Relaxed structures: Na6O2BrCl

One point defect at a time was put into Na6O2BrCl: Na vacancy; Br vacancy; Br-on-Cl antisite. The perfect cell has 40 atoms. Its lattice was held, and the atoms relaxed.

Na6O2BrCl (Fm-3m), relaxed in SCAN (VASP):
{"group": "Fm-3m", "cell": {"a": 8.954}, "sites": [["Br", "4a", 0, 0, 0], ["Cl", "4b", 0, 0, 0.5], ["Na", "24d", 0, 0.25, 0.25], ["O", "8c", 0.25, 0.25, 0.25]]}

A neutral Na vacancy in Na6O2BrCl (Fm-3m), 40-atom cell, spin-polarized, relaxed in r2SCAN (VASP):
{"group": "Cmmm", "cell": {"a": 12.714, "b": 12.714, "c": 8.99}, "sites": [["Br", "4h", 0.2481, 0, 0.5], ["Br", "4i", 0, 0.2513, 0], ["Cl", "4g", 0.2449, 0, 0], ["Cl", "4j", 0, 0.2464, 0.5], ["Na", "2a", 0, 0, 0], ["Na", "2b", 0, 0.5, 0], ["Na", "2d", 0, 0, 0.5], ["Na", "4e", 0.25, 0.25, 0], ["Na", "4f", 0.25, 0.25, 0.5], ["Na", "16r", 0.1229, 0.374, 0.2683], ["Na", "16r", 0.1263, 0.1237, 0.2466], ["O", "4k", 0, 0, 0.2494], ["O", "4l", 0, 0.5, 0.2381], ["O", "8m", 0.25, 0.25, 0.2519]]}

A neutral Na vacancy in Na6O2BrCl (Fm-3m), 40-atom cell, spin-polarized, relaxed in PBEsol (VASP):
{"group": "Cmmm", "cell": {"a": 12.774, "b": 12.774, "c": 9.032}, "sites": [["Br", "4h", 0.2459, 0, 0.5], ["Br", "4i", 0, 0.2496, 0], ["Cl", "4g", 0.2417, 0, 0], ["Cl", "4j", 0, 0.2431, 0.5], ["Na", "2a", 0, 0, 0], ["Na", "2b", 0, 0.5, 0], ["Na", "2d", 0, 0, 0.5], ["Na", "4e", 0.25, 0.25, 0], ["Na", "4f", 0.25, 0.25, 0.5], ["Na", "16r", 0.1226, 0.3752, 0.2684], ["Na", "16r", 0.1256, 0.1243, 0.2469], ["O", "4k", 0, 0, 0.2495], ["O", "4l", 0, 0.5, 0.238], ["O", "8m", 0.25, 0.25, 0.2521]]}

A neutral Br vacancy in Na6O2BrCl (Fm-3m), 40-atom cell, spin-polarized, relaxed in r2SCAN (VASP):
{"group": "Pm-3m", "cell": {"a": 8.99}, "sites": [["Br", "3c", 0, 0.5, 0.5], ["Cl", "1b", 0.5, 0.5, 0.5], ["Cl", "3d", 0, 0, 0.5], ["Na", "12i", 0, 0.2505, 0.2505], ["Na", "12j", 0.2489, 0.2489, 0.5], ["O", "8g", 0.2499, 0.2499, 0.2499]]}

A neutral Br vacancy in Na6O2BrCl (Fm-3m), 40-atom cell, spin-polarized, relaxed in PBEsol (VASP) (doubtful):
{"group": "Pm-3m", "cell": {"a": 9.032}, "sites": [["Br", "3c", 0, 0.5, 0.5], ["Cl", "1b", 0.5, 0.5, 0.5], ["Cl", "3d", 0, 0, 0.5], ["Na", "12i", 0, 0.251, 0.251], ["Na", "12j", 0.2497, 0.2497, 0.5], ["O", "8g", 0.2496, 0.2496, 0.2496]]}

A neutral Br-on-Cl antisite in Na6O2BrCl (Fm-3m), 40-atom cell, relaxed in r2SCAN (VASP):
{"group": "Pm-3m", "cell": {"a": 8.99}, "sites": [["Br", "1a", 0, 0, 0], ["Br", "1b", 0.5, 0.5, 0.5], ["Br", "3c", 0, 0.5, 0.5], ["Cl", "3d", 0, 0, 0.5], ["Na", "12i", 0, 0.249, 0.249], ["Na", "12j", 0.2483, 0.2483, 0.5], ["O", "8g", 0.2494, 0.2494, 0.2494]]}

A neutral Br-on-Cl antisite in Na6O2BrCl (Fm-3m), 40-atom cell, relaxed in PBEsol (VASP):
{"group": "Pm-3m", "cell": {"a": 9.032}, "sites": [["Br", "1a", 0, 0, 0], ["Br", "1b", 0.5, 0.5, 0.5], ["Br", "3c", 0, 0.5, 0.5], ["Cl", "3d", 0, 0, 0.5], ["Na", "12i", 0, 0.2496, 0.2496], ["Na", "12j", 0.2484, 0.2484, 0.5], ["O", "8g", 0.2496, 0.2496, 0.2496]]}
